Monoclinic In6Te5S from first principles

This crystal was modelled from In6Se5S (Cm; itself made from InSe by substitution) by replacing Se by Te.

Method
The geometry is from PBE+D3(BJ) (VASP, 450 eV cutoff) under symmetry constraints. Single-point runs followed with the hybrid HSE06 (VASP). Values from the machine-learned potential SevenNet-l3i5+D3(BJ) follow a separate relaxation.

Computing times, on virtual CPUs of a shared server
Method | k-points | One run
PBE+D3(BJ) (VASP) | 6×6×2 | 3.1 min on 6 CPUs
r2SCAN (VASP) | 6×6×2 | 12 min on 8 CPUs
HSE06 (VASP) | 4×4×1 | 8.5 min on 12 CPUs
SevenNet-l3i5+D3(BJ) | n/a | under 1 s on 1 CPU
One run is the wall time to compute the 12-atom cell from scratch, at fixed geometry with those k-points, plus any analysis of its bands, orbitals and charges, which differs between methods.

Spin-orbit coupling is left out of the properties listed below, though the crystal holds Te. The formation energy's elemental references include the S8 molecule.

Structure
data_In6Te5S
_symmetry_space_group_name_H-M 'Cm'
_symmetry_Int_Tables_number 8
_cell_length_a 12.198
_cell_length_b 4.365
_cell_length_c 14.205
_cell_angle_alpha 90
_cell_angle_beta 109.95
_cell_angle_gamma 90
loop_
_atom_site_label
_atom_site_fract_x
_atom_site_fract_y
_atom_site_fract_z
S1 0.6557 0 0.8893
Te1 0.3496 0 0.1185
Te2 0.6526 0 0.2021
Te3 0.3481 0 0.4607
Te4 0.6513 0 0.5456
Te5 0.3491 0 0.8014
In1 0.1109 0 0.3201
In2 0.8798 0 0.9946
In3 0.1132 0 0.666
In4 0.8891 0 0.3415
In5 0.1114 0 0.9794
In6 0.8892 0 0.6808

Properties
Property | Method and value
Band gap (eV) | PBE+D3(BJ) gives 0.30, HSE06 gives 0.80
Formation energy (eV/atom) | PBE+D3(BJ) gives −0.305, SevenNet-l3i5+D3(BJ) gives −0.323
Volume per atom (Å³) | PBE+D3(BJ) gives 29.62, SevenNet-l3i5+D3(BJ) gives 30.01
Bulk modulus (GPa) | SevenNet-l3i5+D3(BJ) gives 25

In PBE+D3(BJ) the gap is indirect; the conduction edge is mainly In s and Te p.

Stability
At 0 K, SevenNet-l3i5+D3(BJ) finds no imaginary vibration in a supercell of 48 atoms.